Computed properties of Li2AlRhO4 (P2/m)

This crystal was derived from Li2InRhO4 (P2/m) by replacing In by Al.

r2SCAN: meta-GGA DFT (our DFT code), gave the structure
HSE06: hybrid DFT (our DFT code), relaxed for itself
PBEsol: plane-wave DFT (our DFT code), relaxed for itself

Computing times, on virtual CPUs of a shared Intel Xeon server
Method | k-points | One run
r2SCAN (our DFT code) | 5×8×5 | 97 s on 1 CPU
PBEsol (our DFT code) | 5×8×5 | 47 s on 1 CPU
r2SCAN+D3(BJ)-ATM (our DFT code) | 5×8×5 | 81 s on 1 CPU
DD-r2SCANH (our DFT code) | 3×5×3 | 97 s on 1 CPU
HSE06 (our DFT code) | 3×5×3 | 64 s on 1 CPU
RPA@r2SCAN (VASP) | n/a | not given
PBEsol+DMFT (w2dynamics) | 12×8×8 | not given
One run is the wall time to compute the 8-atom cell from scratch, at fixed geometry with those k-points, plus any analysis of its bands, orbitals and charges, which differs between methods. One run of DD-r2SCANH (our DFT code) leaves out the run for its permittivity. Semilocal runs correct the energies, forces and stresses of HSE06 (our DFT code) for a coarse k-mesh, and a single run's time leaves them out. The RPA's time for a cell covers about twenty starts of its program, on the primitive cell and several k-meshes, which count as one run. DMFT's k-points and times are for primitive cells, which can have fewer atoms, and one run covers its bands and all the iterations of its loop.

The HSE06 k-mesh is coarse, which can put its gap about 0.05 eV off.

The crystal is monoclinic (P2/m). Its primitive cell in JSON:
{"lattice_angstrom": [[5.0338, 0.0, 0.0141], [0.0, 2.8985, 0.0], [-1.7253, 0.0, 4.7829]], "species": ["Li", "Li", "O", "O", "O", "O", "Rh", "Al"], "fractional": [[0.0, 0.0, 0.0], [0.0, 0.5, 0.5], [0.2792, 0.0, 0.7757], [0.7208, 0.0, 0.2243], [0.2761, 0.5, 0.2346], [0.7239, 0.5, 0.7654], [0.5, 0.0, 0.5], [0.5, 0.5, 0.0]]}

Li has 6 O at 2.08 to 2.24 Å; Al has 6 O at 1.90 to 1.95 Å; Rh has 6 O at 2.04 to 2.06 Å.

At 0 K, r2SCAN finds no imaginary vibration at the zone centre. The RPA's numerical error is about 5 meV per atom in a crystal with a clear gap and 15 in one without, or at times three times that, so it doesn't resolve smaller differences. In RPA@r2SCAN (VASP), at the r2SCAN geometry, this crystal's formation energy from the elements is −2.219 eV/atom.

Property | r2SCAN | HSE06 | PBEsol
Band gap (eV) | 1.97 | 3.64 | 1.46
Formation energy (eV/atom) | −2.190 | −2.122 | −2.032
Volume per atom (Å³) | 8.73 | 8.67 | 8.70
Mean static permittivity | 15.1 | n/a | 15.9
Bulk modulus (GPa) | n/a | 149 | 140
Harmonic-mean electron mass (m_e) | 1.072 | 1.035 | 1.049

In r2SCAN the valence edge is mainly Rh d; the conduction edge is mainly Rh d. Dynamical mean-field theory (PBEsol+DMFT in w2dynamics; U = 4.5 eV and J = 0.67 eV on Rh d; a static U of 8 eV on O p) describes the paramagnet at 600 K. Such results depend on U and J, and a gap is typically 0.6 eV off. The paramagnet is an insulator, whose states are 79% Rh d just below the gap and 67% just above. It has a gap of about 2.4 eV and no large unscreened d moment.